Relaxed structures: Mg2GeSiN4

In Mg2GeSiN4, a fraction x of the Mg atoms was replaced by Zn. Every composition used one cell of 16 atoms with 4 of these sites, and the atoms and the lattice relaxed.

MgZnGeSiN4 (P1), relaxed in PBE (VASP):
16
Lattice="5.1468 0.0034 -0.0001 0.0043 6.4934 0 -0.0001 0 5.4011" pbc="T T T"
N 1.87 4.243 0.283
Ge 5.146 4.079 0.393
Zn 5.14 0.785 0.462
N 2.062 0.597 0.601
N 4.617 3.969 2.177
Si 2.569 0.79 2.291
N 4.322 0.929 2.335
Zn 2.56 4.097 2.251
N 1.871 2.262 2.961
Ge 5.144 2.419 3.074
Mg 5.12 5.713 3.161
N 2.081 5.898 3.305
N 4.635 2.522 4.874
Mg 2.53 2.393 4.962
Si 2.571 5.707 5.012
N 4.328 5.581 5.065
